Relaxed structures: Bi3S4

In Bi3S4, every Bi atom was replaced by In, Sb or Pt. Each began in the structure of Bi3S4, and the atoms and the lattice relaxed within its symmetry.

Bi3S4 (C2/m), relaxed in r2SCAN+rVV10 (VASP):
{"group": "C2/m", "cell": {"a": 7.525, "b": 3.971, "c": 12.341, "beta": 98.83}, "sites": [["Bi", "2a", 0, 0, 0], ["Bi", "4i", 0.0672, 0.5, 0.7151], ["S", "4i", 0.1335, 0, 0.3909], ["S", "4i", 0.2114, 0.5, 0.1279]]}

Bi3S4 (C2/m), relaxed in rev-vdW-DF2 (VASP):
{"group": "C2/m", "cell": {"a": 7.521, "b": 3.999, "c": 12.292, "beta": 99.01}, "sites": [["Bi", "2a", 0, 0, 0], ["Bi", "4i", 0.0679, 0.5, 0.7132], ["S", "4i", 0.1347, 0, 0.3952], ["S", "4i", 0.2122, 0.5, 0.1294]]}

Bi3S4 (C2/m), relaxed in SCAN+rVV10 (VASP):
{"group": "C2/m", "cell": {"a": 7.52, "b": 3.979, "c": 12.363, "beta": 99.22}, "sites": [["Bi", "2a", 0, 0, 0], ["Bi", "4i", 0.065, 0.5, 0.716], ["S", "4i", 0.1332, 0, 0.3898], ["S", "4i", 0.2098, 0.5, 0.1279]]}

Bi3S4 (C2/m), relaxed in vdW-DF-cx (SIESTA):
{"group": "C2/m", "cell": {"a": 7.576, "b": 3.981, "c": 11.965, "beta": 98.77}, "sites": [["Bi", "2a", 0, 0, 0], ["Bi", "4i", 0.0682, 0.5, 0.7084], ["S", "4i", 0.1373, 0, 0.4059], ["S", "4i", 0.2138, 0.5, 0.1334]]}

In3S4 (R-3m), relaxed in rev-vdW-DF2 (VASP):
{"group": "R-3m", "cell": {"a": 3.869, "c": 36.409}, "sites": [["In", "3a", 0, 0, 0], ["In", "6c", 0, 0, 0.4275], ["S", "6c", 0, 0, 0.1274], ["S", "6c", 0, 0, 0.2902]]}

In3S4 (started in R-3m), relaxed in vdW-DF-cx (SIESTA):
{"group": "C2/m", "cell": {"a": 6.706, "b": 3.871, "c": 12.23, "beta": 100.58}, "sites": [["In", "2a", 0, 0, 0], ["In", "4i", 0.0715, 0.5, 0.7153], ["S", "4i", 0.1294, 0, 0.387], ["S", "4i", 0.2107, 0.5, 0.1314]]}

Sb3S4 (C2/m), unstable to distortion according to a learned potential, relaxed in rev-vdW-DF2 (VASP):
{"group": "C2/m", "cell": {"a": 7.394, "b": 3.81, "c": 12.23, "beta": 99.04}, "sites": [["S", "4i", 0.1387, 0, 0.3924], ["S", "4i", 0.212, 0.5, 0.129], ["Sb", "2a", 0, 0, 0], ["Sb", "4i", 0.0537, 0.5, 0.7171]]}

Sb3S4 (C2/m), unstable to distortion according to a learned potential, relaxed in SCAN+rVV10 (VASP):
{"group": "C2/m", "cell": {"a": 7.464, "b": 3.804, "c": 12.441, "beta": 100.76}, "sites": [["S", "4i", 0.1432, 0, 0.3866], ["S", "4i", 0.2057, 0.5, 0.1278], ["Sb", "2a", 0, 0, 0], ["Sb", "4i", 0.0309, 0.5, 0.7221]]}

Sb3S4 (C2/m), unstable to distortion according to a learned potential, relaxed in vdW-DF-cx (SIESTA):
{"group": "C2/m", "cell": {"a": 7.343, "b": 3.745, "c": 12.095, "beta": 96.76}, "sites": [["S", "4i", 0.1394, 0, 0.4048], ["S", "4i", 0.2179, 0.5, 0.1354], ["Sb", "2a", 0, 0, 0], ["Sb", "4i", 0.0658, 0.5, 0.711]]}

Pt3S4 (C2/m), unstable to distortion according to a learned potential, relaxed in rev-vdW-DF2 (VASP):
{"group": "C2/m", "cell": {"a": 6.446, "b": 3.504, "c": 10.922, "beta": 103.19}, "sites": [["Pt", "2a", 0, 0, 0], ["Pt", "4i", 0.0837, 0, 0.7157], ["S", "4i", 0.062, 0.5, 0.1547], ["S", "4i", 0.2175, 0.5, 0.604]]}

Pt3S4 (C2/m), unstable to distortion according to a learned potential, relaxed in SCAN+rVV10 (VASP):
{"group": "C2/m", "cell": {"a": 6.376, "b": 3.442, "c": 11.106, "beta": 103.84}, "sites": [["Pt", "2a", 0, 0, 0], ["Pt", "4i", 0.0871, 0, 0.7213], ["S", "4i", 0.0561, 0.5, 0.1517], ["S", "4i", 0.2193, 0.5, 0.6127]]}

Pt3S4 (C2/m), unstable to distortion according to a learned potential, relaxed in vdW-DF-cx (SIESTA):
{"group": "C2/m", "cell": {"a": 6.376, "b": 3.487, "c": 10.827, "beta": 102.87}, "sites": [["Pt", "2a", 0, 0, 0], ["Pt", "4i", 0.0806, 0, 0.7129], ["S", "4i", 0.0638, 0.5, 0.1566], ["S", "4i", 0.2139, 0.5, 0.598]]}

In3S4 (C2/m), held on the lattice of Bi3S4, relaxed in r2SCAN+rVV10 (VASP):
{"group": "C2/m", "cell": {"a": 7.525, "b": 3.969, "c": 12.346, "beta": 98.82}, "sites": [["In", "2a", 0, 0, 0], ["In", "4i", 0.1561, 0.5, 0.7303], ["S", "4i", 0.0451, 0, 0.3523], ["S", "4i", 0.1989, 0.5, 0.1181]]}

In3S4 (C2/m), held on the lattice of Bi3S4, relaxed in rev-vdW-DF2 (VASP):
{"group": "C2/m", "cell": {"a": 7.521, "b": 3.999, "c": 12.294, "beta": 99.01}, "sites": [["In", "2a", 0, 0, 0], ["In", "4i", 0.1454, 0.5, 0.7269], ["S", "4i", 0.0558, 0, 0.359], ["S", "4i", 0.2016, 0.5, 0.1206]]}

In3S4 (C2/m), held on the lattice of Bi3S4, relaxed in SCAN+rVV10 (VASP):
{"group": "C2/m", "cell": {"a": 7.521, "b": 3.979, "c": 12.359, "beta": 99.24}, "sites": [["In", "2a", 0, 0, 0], ["In", "4i", 0.136, 0.5, 0.7322], ["S", "4i", 0.0626, 0, 0.35], ["S", "4i", 0.2031, 0.5, 0.1183]]}

In3S4 (C2/m), held on the lattice of Bi3S4, relaxed in vdW-DF-cx (SIESTA):
{"group": "C2/m", "cell": {"a": 7.578, "b": 3.981, "c": 11.959, "beta": 98.83}, "sites": [["In", "2a", 0, 0, 0], ["In", "4i", 0.1329, 0.5, 0.7231], ["S", "4i", 0.0683, 0, 0.3666], ["S", "4i", 0.2042, 0.5, 0.1237]]}
